Relaxed structures: Ta2Nb2CN3

The amount of O in Ta2Nb2CN3 was varied, by putting it in place of one N atom (next to 6 Ta) in cells of 32 and 16 atoms. In each cell the atoms and the lattice relaxed.

Ta2Nb2CN3 (P-3m1), relaxed in PBEsol (our DFT code):
{"group": "P-3m1", "cell": {"a": 3.061, "c": 10.665}, "sites": [["C", "1b", 0, 0, 0.5], ["N", "1a", 0, 0, 0], ["N", "2d", "1/3", "2/3", 0.7555], ["Nb", "2d", "1/3", "2/3", 0.3864], ["Ta", "2d", "1/3", "2/3", 0.1204]]}

Ta2Nb2CN3 (P-3m1), relaxed in SOGGA (VASP):
{"group": "P-3m1", "cell": {"a": 3.049, "c": 10.669}, "sites": [["C", "1b", 0, 0, 0.5], ["N", "1a", 0, 0, 0], ["N", "2d", "1/3", "2/3", 0.7544], ["Nb", "2d", "1/3", "2/3", 0.3865], ["Ta", "2d", "1/3", "2/3", 0.1209]]}

Ta2Nb2CN3 (P-3m1), relaxed in r2SCAN+SOC (our DFT code):
{"group": "P-3m1", "cell": {"a": 3.112, "c": 10.522}, "sites": [["C", "1b", 0, 0, 0.5], ["N", "1a", 0, 0, 0], ["N", "2d", "1/3", "2/3", 0.7597], ["Nb", "2d", "1/3", "2/3", 0.3862], ["Ta", "2d", "1/3", "2/3", 0.1165]]}

Ta2Nb2CN3 (P-3m1), relaxed in HSE06 (our DFT code):
{"group": "P-3m1", "cell": {"a": 3.094, "c": 10.489}, "sites": [["C", "1b", 0, 0, 0.5], ["N", "1a", 0, 0, 0], ["N", "2d", "1/3", "2/3", 0.7584], ["Nb", "2d", "1/3", "2/3", 0.3867], ["Ta", "2d", "1/3", "2/3", 0.1165]]}

O substituting for N (next to 6 Ta) in Ta2Nb2CN3 (P-3m1), 8.33% O, relaxed in r2SCAN (our DFT code):
{"group": "P-3m1", "cell": {"a": 6.158, "c": 10.835}, "sites": [["C", "1b", 0, 0, 0.5], ["C", "3f", 0, 0.5, 0.5], ["N", "2d", "1/3", "2/3", 0.258], ["N", "3e", 0, 0.5, 0], ["N", "6i", 0.1675, 0.3351, 0.7591], ["Nb", "2d", "1/3", "2/3", 0.6121], ["Nb", "6i", 0.1651, 0.3302, 0.3885], ["O", "1a", 0, 0, 0], ["Ta", "2d", "1/3", "2/3", 0.8774], ["Ta", "6i", 0.1828, 0.3655, 0.1272]]}

O substituting for N (next to 6 Ta) in Ta2Nb2CN3 (P-3m1), 8.33% O, relaxed in PBEsol (our DFT code):
{"group": "P-3m1", "cell": {"a": 6.106, "c": 10.785}, "sites": [["C", "1b", 0, 0, 0.5], ["C", "3f", 0, 0.5, 0.5], ["N", "2d", "1/3", "2/3", 0.2539], ["N", "3e", 0, 0.5, 0], ["N", "6i", 0.1666, 0.3332, 0.7567], ["Nb", "2d", "1/3", "2/3", 0.6126], ["Nb", "6i", 0.1654, 0.3308, 0.3877], ["O", "1a", 0, 0, 0], ["Ta", "2d", "1/3", "2/3", 0.8782], ["Ta", "6i", 0.1788, 0.3577, 0.1258]]}

O substituting for N (next to 6 Ta) in Ta2Nb2CN3 (P-3m1), 8.33% O, relaxed in SOGGA (VASP):
{"group": "P-3m1", "cell": {"a": 6.085, "c": 10.781}, "sites": [["C", "1b", 0, 0, 0.5], ["C", "3f", 0, 0.5, 0.5], ["N", "2d", "1/3", "2/3", 0.2542], ["N", "3e", 0, 0.5, 0], ["N", "6i", 0.1664, 0.3329, 0.7554], ["Nb", "2d", "1/3", "2/3", 0.6125], ["Nb", "6i", 0.1654, 0.3309, 0.3878], ["O", "1a", 0, 0, 0], ["Ta", "2d", "1/3", "2/3", 0.878], ["Ta", "6i", 0.1781, 0.3563, 0.1259]]}

O substituting for N (next to 6 Ta) in Ta2Nb2CN3 (P-3m1), 8.33% O, relaxed in r2SCAN+SOC (our DFT code):
{"group": "P-3m1", "cell": {"a": 6.157, "c": 10.835}, "sites": [["C", "1b", 0, 0, 0.5], ["C", "3f", 0, 0.5, 0.5], ["N", "2d", "1/3", "2/3", 0.2581], ["N", "3e", 0, 0.5, 0], ["N", "6i", 0.1674, 0.3349, 0.7593], ["Nb", "2d", "1/3", "2/3", 0.6121], ["Nb", "6i", 0.165, 0.3301, 0.3885], ["O", "1a", 0, 0, 0], ["Ta", "2d", "1/3", "2/3", 0.8773], ["Ta", "6i", 0.1829, 0.3658, 0.1272]]}

O substituting for N (next to 6 Ta) in Ta2Nb2CN3 (P-3m1), 8.33% O, relaxed in HSE06 (our DFT code):
{"group": "P-3m1", "cell": {"a": 6.123, "c": 10.798}, "sites": [["C", "1b", 0, 0, 0.5], ["C", "3f", 0, 0.5, 0.5], ["N", "2d", "1/3", "2/3", 0.2588], ["N", "3e", 0, 0.5, 0], ["N", "6i", 0.1678, 0.3357, 0.7573], ["Nb", "2d", "1/3", "2/3", 0.6116], ["Nb", "6i", 0.1652, 0.3303, 0.3889], ["O", "1a", 0, 0, 0], ["Ta", "2d", "1/3", "2/3", 0.8779], ["Ta", "6i", 0.1827, 0.3654, 0.1276]]}

O substituting for N (next to 6 Ta) in Ta2Nb2CN3 (P-3m1), 16.7% O, relaxed in r2SCAN (our DFT code):
16
Lattice="3.045 0 0 -1.5225 2.6371 0 0 0 22.0386" pbc="T T T"
O 0 0 0
Ta 0 1.758 1.527
N 1.523 0.879 2.852
Nb 0 1.758 4.378
C 0 0 5.606
Nb 1.523 0.879 6.827
N 0 1.758 8.368
Ta 1.523 0.879 9.691
N 0 0 11.019
Ta 0 1.758 12.348
N 1.523 0.879 13.671
Nb 0 1.758 15.211
C 0 0 16.432
Nb 1.523 0.879 17.661
N 0 1.758 19.186
Ta 1.523 0.879 20.512

O substituting for N (next to 6 Ta) in Ta2Nb2CN3 (P-3m1), 16.7% O, relaxed in PBEsol (our DFT code):
16
Lattice="3.0254 0 0 -1.5127 2.6201 0 0 0 21.9312" pbc="T T T"
O 0 0 0
Ta 0 1.747 1.502
N 1.513 0.873 2.821
Nb 0 1.747 4.342
C 0 0 5.567
Nb 1.513 0.873 6.789
N 0 1.747 8.305
Ta 1.513 0.873 9.643
N 0 0 10.966
Ta 0 1.747 12.288
N 1.513 0.873 13.627
Nb 0 1.747 15.142
C 0 0 16.365
Nb 1.513 0.873 17.589
N 0 1.747 19.11
Ta 1.513 0.873 20.429

O substituting for N (next to 6 Ta) in Ta2Nb2CN3 (P-3m1), 16.7% O, relaxed in SOGGA (VASP):
16
Lattice="3.015 0 0 -1.5075 2.6111 0 0 0 21.925" pbc="T T T"
O 0 0 0
Ta 0 1.741 1.503
N 1.507 0.87 2.83
Nb 0 1.741 4.34
C 0 0 5.563
Nb 1.507 0.87 6.785
N 0 1.741 8.29
Ta 1.507 0.87 9.636
N 0 0 10.962
Ta 0 1.741 12.289
N 1.507 0.87 13.635
Nb 0 1.741 15.14
C 0 0 16.362
Nb 1.507 0.87 17.585
N 0 1.741 19.095
Ta 1.507 0.87 20.422

O substituting for N (next to 6 Ta) in Ta2Nb2CN3 (P-3m1), 16.7% O, relaxed in r2SCAN+SOC (our DFT code):
16
Lattice="3.0443 0 0 -1.5222 2.6365 0 0 0 22.0519" pbc="T T T"
O 0 0 0
Ta 0 1.758 1.532
N 1.522 0.879 2.857
Nb 0 1.758 4.384
C 0 0 5.612
Nb 1.522 0.879 6.833
N 0 1.758 8.374
Ta 1.522 0.879 9.697
N 0 0 11.026
Ta 0 1.758 12.355
N 1.522 0.879 13.678
Nb 0 1.758 15.219
C 0 0 16.44
Nb 1.522 0.879 17.668
N 0 1.758 19.195
Ta 1.522 0.879 20.52

O substituting for N (next to 6 Ta) in Ta2Nb2CN3 (P-3m1), 16.7% O, relaxed in HSE06 (our DFT code):
16
Lattice="3.0309 0 0 -1.5154 2.6248 0 0 0 21.9177" pbc="T T T"
O 0 0 0
Ta 0 1.75 1.517
N 1.515 0.875 2.845
Nb 0 1.75 4.355
C 0 0 5.572
Nb 1.515 0.875 6.782
N 0 1.75 8.306
Ta 1.515 0.875 9.635
N 0 0 10.959
Ta 0 1.75 12.282
N 1.515 0.875 13.612
Nb 0 1.75 15.136
C 0 0 16.346
Nb 1.515 0.875 17.563
N 0 1.75 19.073
Ta 1.515 0.875 20.401
